Relaxed structures: Pt6AlIn

The Al and In atoms of Pt6AlIn were arranged in different patterns on the sites that they share. All patterns used one cell of 16 atoms with 4 of these sites, and the atoms and the lattice relaxed.

Pt6AlIn (I4/mmm), relaxed in r2SCAN (our DFT code):
{"group": "I4/mmm", "cell": {"a": 5.59, "c": 7.918}, "sites": [["Al", "2a", 0, 0, 0], ["In", "2b", 0, 0, 0.5], ["Pt", "4c", 0, 0.5, 0], ["Pt", "8f", 0.25, 0.25, 0.25]]}

Pt6AlIn (I4/mmm), relaxed in PBEsol (our DFT code):
{"group": "I4/mmm", "cell": {"a": 5.565, "c": 7.88}, "sites": [["Al", "2a", 0, 0, 0], ["In", "2b", 0, 0, 0.5], ["Pt", "4c", 0, 0.5, 0], ["Pt", "8f", 0.25, 0.25, 0.25]]}

Pt6AlIn (I4/mmm), relaxed in SG4 (VASP):
{"group": "I4/mmm", "cell": {"a": 5.559, "c": 7.87}, "sites": [["Al", "2a", 0, 0, 0], ["In", "2b", 0, 0, 0.5], ["Pt", "4c", 0, 0.5, 0], ["Pt", "8f", 0.25, 0.25, 0.25]]}

Pt6AlIn (P4/mmm), P4/mmm order with 67% unlike pairs, relaxed in r2SCAN (our DFT code):
{"group": "P4/mmm", "cell": {"a": 5.606, "c": 3.933}, "sites": [["Al", "1a", 0, 0, 0], ["In", "1c", 0.5, 0.5, 0], ["Pt", "2f", 0, 0.5, 0], ["Pt", "4k", 0.2429, 0.2429, 0.5]]}

Pt6AlIn (P4/mmm), P4/mmm order with 67% unlike pairs, relaxed in PBEsol (our DFT code):
{"group": "P4/mmm", "cell": {"a": 5.58, "c": 3.916}, "sites": [["Al", "1a", 0, 0, 0], ["In", "1c", 0.5, 0.5, 0], ["Pt", "2f", 0, 0.5, 0], ["Pt", "4k", 0.2433, 0.2433, 0.5]]}

Pt6AlIn (P4/mmm), P4/mmm order with 67% unlike pairs, relaxed in SG4 (VASP):
{"group": "P4/mmm", "cell": {"a": 5.574, "c": 3.911}, "sites": [["Al", "1a", 0, 0, 0], ["In", "1c", 0.5, 0.5, 0], ["Pt", "2f", 0, 0.5, 0], ["Pt", "4k", 0.2433, 0.2433, 0.5]]}

Pt6AlIn (P4/mmm), P4/mmm order with 33% unlike pairs, relaxed in r2SCAN (our DFT code):
{"group": "P4/mmm", "cell": {"a": 3.948, "c": 7.928}, "sites": [["Al", "1a", 0, 0, 0], ["In", "1b", 0, 0, 0.5], ["Pt", "1c", 0.5, 0.5, 0], ["Pt", "1d", 0.5, 0.5, 0.5], ["Pt", "4i", 0, 0.5, 0.2376]]}

Pt6AlIn (P4/mmm), P4/mmm order with 33% unlike pairs, relaxed in PBEsol (our DFT code):
{"group": "P4/mmm", "cell": {"a": 3.931, "c": 7.887}, "sites": [["Al", "1a", 0, 0, 0], ["In", "1b", 0, 0, 0.5], ["Pt", "1c", 0.5, 0.5, 0], ["Pt", "1d", 0.5, 0.5, 0.5], ["Pt", "4i", 0, 0.5, 0.2383]]}

Pt6AlIn (P4/mmm), P4/mmm order with 33% unlike pairs, relaxed in SG4 (VASP):
{"group": "P4/mmm", "cell": {"a": 3.927, "c": 7.876}, "sites": [["Al", "1a", 0, 0, 0], ["In", "1b", 0, 0, 0.5], ["Pt", "1c", 0.5, 0.5, 0], ["Pt", "1d", 0.5, 0.5, 0.5], ["Pt", "4i", 0, 0.5, 0.2384]]}
